Relaxed structures: TiTa6

In TiTa6, a fraction x of the Ti atoms was replaced by Zr. Every composition used one cell of 14 atoms with 2 of these sites, and the atoms and the lattice relaxed.

ZrTa6 (R-3), relaxed in PBEsol (VASP):
{"group": "R-3", "cell": {"a": 12.394, "c": 2.87}, "sites": [["Ta", "18f", 0.0488, 0.8066, 0.6562], ["Zr", "3a", 0, 0, 0]]}
